Crystal record: MnFe2Ge2 (Pbcm)

The starting structure is that of ScFe2Si2 (Pma2), with Sc replaced by Mn, and Si replaced by Ge.

Method
VASP relaxed the atoms and the lattice in PBE, with PBE PAW potentials (Mn_pv, Fe_pv, Ge_d), a 520 eV cutoff, Gaussian smearing of 0.1 eV and 5×4×4 k-points along the computed cell's own vectors. The spins are collinear and spin–orbit coupling is left out, so no moment has an orbital part. An atom's moment is the part within a sphere round it, so the atoms' moments needn't add up to the cell's. In a test, such moments on V to Ni lay typically 0.2 to 0.4 μB from measured ordered moments. In a test, a search of spin orders like the one below ended with antiparallel spins for three in four known antiferromagnets, and with parallel ones for seven in eight ferromagnets.

Computing times, on virtual CPUs of a shared Intel Xeon server
Method | k-points | Work | Runs | Total CPU time
PBE (VASP) | 5×4×4 | 1 cell of 20 atoms, relaxed | 5 | 8.1 h
A total includes any relaxation, mostly from another method's geometry, and further runs for band edges, spin states, other properties or references, whose cells and meshes can differ.

The PBE formation energy is against the pure elements, each relaxed by the same method, and has no fitted corrections. In a test on known compounds, such values lay typically 0.05 eV per atom from measured enthalpies, and over 0.18 in one case of ten. It doesn't show whether the crystal is stable against other compounds.

Structure
The crystal is orthorhombic (Pbcm). Its 20-atom cell in extended XYZ format, in Å:
20
Lattice="5.0647 0 0 0 7.091 0 0 0 7.4385" pbc="T T T"
Mn 1.266 4.626 1.868
Mn 3.798 6.01 5.571
Mn 1.266 1.08 5.571
Mn 3.798 2.465 1.868
Fe 1.266 1.867 0.866
Fe 3.798 1.679 6.573
Fe 1.266 5.412 6.573
Fe 3.798 5.224 0.866
Fe 2.532 3.545 4.692
Fe 0 0 2.746
Fe 2.532 0 2.746
Fe 0 3.545 4.692
Ge 1.266 2.171 3.12
Ge 3.798 1.374 4.318
Ge 1.266 5.716 4.318
Ge 3.798 4.92 3.12
Ge 2.532 3.545 7.157
Ge 0 0 0.281
Ge 2.532 0 0.281
Ge 0 3.545 7.157

Spin moments in μB, in the same order of atoms:
PBE: 3.42 3.42 3.42 3.42 0.61 0.61 0.61 0.61 1.88 1.88 1.88 1.88 −0.11 −0.11 −0.11 −0.11 −0.07 −0.07 −0.07 −0.07

Results
Net spin moment of the 20-atom cell: PBE gives 22.76 μB
Formation energy: PBE gives −0.022 eV/atom
Volume: PBE gives 13.36 Å³ per atom

In PBE the state given has parallel spins, and no gap or one of under 0.1 eV. Its spins started with sizes of 4 μB on Mn and 3 μB on Fe. The crystal was first relaxed from a start with parallel spins, and two other patterns of signs were then tried at that geometry. The first state is the one given. The nearest other had antiparallel spins that don't cancel, with a net moment of 15.67 μB for this cell, and lay 83 meV per atom of Fe or Mn above it. An order that wasn't tried may lie lower. The relaxation kept the symmetry of the atoms and their starting spins. Any distortions of under 0.02 Å were then averaged out. The crystal started in the space group Pma2 and ended in Pbcm.